Cd2Zn4SeTe5 (P3m1)

The starting structure is that of ZnTe (F-43m), with 1/3 of the Zn replaced by Cd and 1/6 of the Te replaced by Se in one ordered arrangement.

Structure relaxed by r2SCAN in our DFT code. Also run on that structure: the hybrid HSE06 (our DFT code).

Computing times, on virtual CPUs of a shared AMD EPYC server
Method | k-points | One run
r2SCAN (our DFT code) | 7×7×1 | 1.8 min on 1 CPU
TPSS (VASP) | 7×7×1 | not given
TASK (GPAW) | 7×7×1 | not given
HSEsol (VASP) | 4×4×1 | not given
HSE06 (our DFT code) | 4×4×1 | 59 s on 2 CPUs
One run is the wall time to compute the 12-atom cell from scratch, at fixed geometry with those k-points, plus any analysis of its bands, orbitals and charges, which differs between methods.

Spin-orbit coupling is left out of the properties listed below, though the crystal holds Te. For the thermal conductivity, force constants were fitted to randomly displaced supercells, with k-meshes of their own, for the phonons' Boltzmann equation with three-phonon, four-phonon and isotope scattering. The crystal is perfect, ordered and at its 0 K volume, and conduction and scattering by electrons are left out. With r2SCAN or PBEsol, half of about 90 measured crystals came within a fifth and nine in ten within a factor of 2, not counting the softest and most anharmonic, for which no value is given. Heat that tunnels between modes is added, by Wigner's formula. A random alloy can conduct several times less than an ordered one, and tens of times less if its masses differ widely. A learned potential lacks long-range dipole forces, and is typically 10 to 25% from DFT.

The crystal is trigonal (P3m1). Its primitive cell in extended XYZ format, in Å:
12
Lattice="4.3662 0 0 -2.1831 3.7813 0 0 0 21.5813" pbc="T T T"
Zn 2.183 1.26 2.195
Zn 0 0 5.312
Zn 0 2.521 8.82
Zn 2.183 1.26 12.329
Se 0 0 2.855
Cd 0 0 16.01
Cd 0 2.521 19.983
Te 0 2.521 6.179
Te 2.183 1.26 9.686
Te 0 0 13.197
Te 0 2.521 17.179
Te 2.183 1.26 21.139

At 0 K, r2SCAN finds no imaginary vibration at the zone centre.

Property | r2SCAN | HSE06
Band gap (eV) | 0.78 | 1.22
Formation energy (eV/atom) | −0.569 | n/a
Volume per atom (Å³) | 29.69 | n/a
Mean lattice thermal conductivity at 300 K (W/(m K)) | 3.17 | n/a

In r2SCAN the gap is direct; the valence edge is mainly Te p. Local-orbital PBEsol in the program CP2K disagrees on the band gap, giving 0.21 eV. PBEsol in our DFT code disagrees on the band gap, giving 0.29 eV.